Relaxed structures: AlGa5P6

Biaxial strain was applied to AlGa5P6 in the (100) plane. Positive strain is tensile. Indices refer to the conventional cell of the ordered crystal (Cm). On the cubic axes of the simpler crystal in which Al and Ga aren't told apart, (100) is of the type {111}. The atoms and the rest of the lattice relaxed, so that the only stress is the imposed one.

AlGa5P6 (Cm), -1% biaxial strain in the (100) plane, relaxed in PBE (VASP):
{"group": "Cm", "cell": {"a": 6.76, "b": 11.56, "c": 6.675, "beta": 109.21}, "sites": [["Al", "2a", 0.4989, 0.5, 0.9996], ["Ga", "2a", 0.499, 0, 0.4998], ["Ga", "4b", 0.499, 0.1667, 0.9996], ["Ga", "4b", 0.4992, 0.3333, 0.4998], ["P", "2a", 0.1258, 0, 0.3746], ["P", "2a", 0.1265, 0.5, 0.8756], ["P", "4b", 0.1258, 0.1664, 0.8756], ["P", "4b", 0.1259, 0.3333, 0.3753]]}

AlGa5P6 (Cm), +1% biaxial strain in the (100) plane, relaxed in PBE (VASP):
{"group": "Cm", "cell": {"a": 6.724, "b": 11.794, "c": 6.81, "beta": 109.73}, "sites": [["Al", "2a", 0.4989, 0.5, 0.9997], ["Ga", "2a", 0.4992, 0, 0.4995], ["Ga", "4b", 0.499, 0.3333, 0.4996], ["Ga", "4b", 0.4992, 0.1666, 0.9999], ["P", "2a", 0.375, 0, 0.125], ["P", "2a", 0.3762, 0.5, 0.6261], ["P", "4b", 0.3759, 0.1667, 0.6253], ["P", "4b", 0.3762, 0.3336, 0.1251]]}

AlGa5P6 (Cm), +2% biaxial strain in the (100) plane, relaxed in PBE (VASP):
{"group": "Cm", "cell": {"a": 6.708, "b": 11.911, "c": 6.877, "beta": 109.98}, "sites": [["Al", "2a", 0.0021, 0, 0.0007], ["Ga", "2a", 0.0016, 0.5, 0.5008], ["Ga", "4b", 0.0016, 0.3334, 0.0004], ["Ga", "4b", 0.0018, 0.1667, 0.5007], ["P", "2a", 0.1228, 0, 0.3735], ["P", "2a", 0.1244, 0.5, 0.8748], ["P", "4b", 0.1229, 0.1664, 0.8746], ["P", "4b", 0.1233, 0.3333, 0.3744]]}

AlGa5P6 (Cm), +2% biaxial strain in the (100) plane, other dimensions held, relaxed in PBE (VASP):
{"group": "Cm", "cell": {"a": 6.757, "b": 11.911, "c": 6.877, "beta": 109.83}, "sites": [["Al", "2a", 0.4985, 0.5, 0.9995], ["Ga", "2a", 0.499, 0, 0.4994], ["Ga", "4b", 0.4988, 0.3333, 0.4995], ["Ga", "4b", 0.4989, 0.1666, 0.9998], ["P", "2a", 0.375, 0, 0.125], ["P", "2a", 0.3766, 0.5, 0.6263], ["P", "4b", 0.3762, 0.1667, 0.6254], ["P", "4b", 0.3765, 0.3337, 0.1251]]}
